Relaxed structures: MnBi2Se2Te2

One point defect at a time was put into MnBi2Se2Te2: Se vacancy; Mn-on-Te antisite. The perfect cell has 28 atoms. Its lattice was held, and the atoms relaxed.

A neutral Se vacancy in MnBi2Se2Te2 (R-3m), 28-atom cell, spin-polarized, relaxed in PBE+D3(BJ) (VASP):
{"group": "R3m", "cell": {"a": 8.293, "c": 39.363}, "sites": [["Bi", "3a", 0, 0, 0.4187], ["Bi", "3a", 0, 0, 0.5839], ["Bi", "9b", 0.0043, 0.5021, 0.5822], ["Bi", "9b", 0.0226, 0.5113, 0.4153], ["Mn", "3a", 0, 0, 0.0015], ["Mn", "9b", 0.0204, 0.5102, 0.999], ["Se", "3a", 0, 0, 0.2964], ["Se", "9b", 0.0124, 0.5062, 0.3032], ["Se", "9b", 0.1696, 0.3393, 0.0345], ["Te", "3a", 0, 0, 0.1264], ["Te", "3a", 0, 0, 0.8679], ["Te", "9b", 0.0017, 0.5009, 0.8698], ["Te", "9b", 0.1682, 0.3363, 0.4641]]}

A neutral Mn-on-Te antisite in MnBi2Se2Te2 (R-3m), 28-atom cell, spin-polarized, relaxed in PBE+D3(BJ) (VASP):
{"group": "R3m", "cell": {"a": 8.293, "c": 39.363}, "sites": [["Bi", "3a", 0, 0, 0.4208], ["Bi", "3a", 0, 0, 0.5837], ["Bi", "9b", 0.0037, 0.5019, 0.4189], ["Bi", "9b", 0.0346, 0.5173, 0.5765], ["Mn", "3a", 0, 0, 0.0006], ["Mn", "3a", 0, 0, 0.8555], ["Mn", "9b", 0.0104, 0.5052, 0.9982], ["Se", "3a", 0, 0, 0.2991], ["Se", "3a", 0, 0, 0.702], ["Se", "9b", 0.1679, 0.3357, 0.6339], ["Se", "9b", 0.1697, 0.3394, 0.0371], ["Te", "3a", 0, 0, 0.1319], ["Te", "9b", 0.1686, 0.3371, 0.2023], ["Te", "9b", 0.1728, 0.3457, 0.4685]]}
